BaMgMoWO8 (I-4)

This crystal was modelled from BaCaW2O8 (I-4; itself made from CaWO4 by substitution) by replacing 50% of the W by Mo in an ordered pattern, then replacing Ca by Mg.

The geometry is from PBEsol (GPAW, 800 eV cutoff) under symmetry constraints. Single-point runs followed with the hybrid HSE06 (VASP). Values from the machine-learned potential PET-OMAD-S follow a separate relaxation.

Computing times, on virtual CPUs of a shared server
Method | k-points | One run
PBEsol (GPAW) | 5×5×5 | 4.2 min on 4 CPUs
r2SCAN (VASP) | 5×5×5 | not given
HSE06 (VASP) | 3×3×3 | not given
PET-OMAD-S | n/a | under 1 s on 1 CPU
One run is the wall time to compute the 12-atom cell from scratch, at fixed geometry with those k-points, plus any analysis of its bands, orbitals and charges, which differs between methods.

A machine-learned potential finds that this structure, once disturbed, distorts and gains at least 76 meV per atom. Spin-orbit coupling is left out of the properties listed below, though the crystal holds W.

The crystal is tetragonal (I-4). Its primitive cell in POSCAR format:
BaMgMoWO8
1.0
5.3738 0 0
0 5.3738 0
2.6869 -2.6869 5.6981
O Mg Ba Mo W
8 1 1 1 1
Direct
0.9726 0.1564 0.819
0.2084 0.6626 0.819
0.837 0.6038 0.66
0.503 0.0561 0.66
0.6038 0.503 0.34
0.0561 0.837 0.34
0.1564 0.2084 0.181
0.6626 0.9726 0.181
0.25 0.25 0.5
0.5 0.5 0
0.75 0.75 0.5
0 0 0

Property | Method and value
Band gap (eV) | PBEsol gives 3.16, HSE06 gives 4.65
Formation energy (eV/atom) | PBEsol gives −2.389
Volume per atom (Å³) | PBEsol gives 13.71, PET-OMAD-S gives 13.68
Harmonic-mean electron mass (m_e) | PBEsol gives 1.583

In PBEsol the gap is indirect; the valence edge is mainly O p; the conduction edge is mainly Mo d. BLYP in the program VASP disagrees on the volume per atom, giving 14.93 Å³.

At 0 K, PET-OMAD-S finds it unstable, with imaginary vibration at the zone centre (down to 130i cm⁻¹).